Computed properties of Sr4CdHgP2As2 (Pm)

Sr4CdHgP2As2 was derived from Sr2ZnPAs (P21/m) by replacing 50% of the Zn by Cd in an ordered pattern, then replacing Zn by Cu, then replacing Cu by Hg.

Method
r2SCAN: meta-GGA DFT (our DFT code), gave the structure
HSE06: hybrid DFT (our DFT code), relaxed for itself
PBEsol: plane-wave DFT (our DFT code), relaxed for itself

Computing times, on virtual CPUs of a shared AMD EPYC server
Method | k-points | One run
r2SCAN (our DFT code) | 4×7×4 | 2.8 min on 1 CPU
PBEsol (our DFT code) | 4×7×4 | 1.9 min on 1 CPU
SCAN (VASP) | 4×7×4 | not given
MN12-L (VASP) | 4×7×4 | not given
HSE06 (our DFT code) | 4×7×4 | 1.8 min on 6 CPUs
One run is the wall time to compute the 10-atom cell from scratch, at fixed geometry with those k-points, plus any analysis of its bands, orbitals and charges, which differs between methods.

Spin-orbit coupling is left out of the properties listed below, though the crystal holds Hg. The formation energy's elemental references include orthorhombic P.

Structure
data_Sr4CdHgP2As2
_symmetry_space_group_name_H-M 'Pm'
_symmetry_Int_Tables_number 6
_cell_length_a 7.838
_cell_length_b 4.321
_cell_length_c 9.185
_cell_angle_alpha 90
_cell_angle_beta 105.91
_cell_angle_gamma 90
loop_
_atom_site_label
_atom_site_fract_x
_atom_site_fract_y
_atom_site_fract_z
P1 0.8169 0.5 0.8254
P2 0.1819 0 0.1747
Cd1 0.4918 0.5 0.7297
Hg1 0.5069 0 0.2694
As1 0.7272 0.5 0.3134
As2 0.2775 0 0.6877
Sr1 0.1707 0.5 0.3982
Sr2 0.8294 0 0.6012
Sr3 0.2049 0.5 0.95
Sr4 0.7927 0 0.0502

Properties
Property | r2SCAN | HSE06 | PBEsol
Band gap (eV) | 0.46 | 0.68 | 0.09
Formation energy (eV/atom) | −1.008 | −0.941 | −0.843
Volume per atom (Å³) | 29.91 | 30.04 | 28.78
Bulk modulus (GPa) | n/a | n/a | 36
Harmonic-mean electron mass (m_e) | 0.116 | 0.122 | n/a
Harmonic-mean hole mass (m_e) | 0.14 | 0.15 | n/a

In r2SCAN the gap is direct; the valence edge is mainly As p and P p.

Stability
At 0 K, r2SCAN finds no imaginary vibration at the zone centre.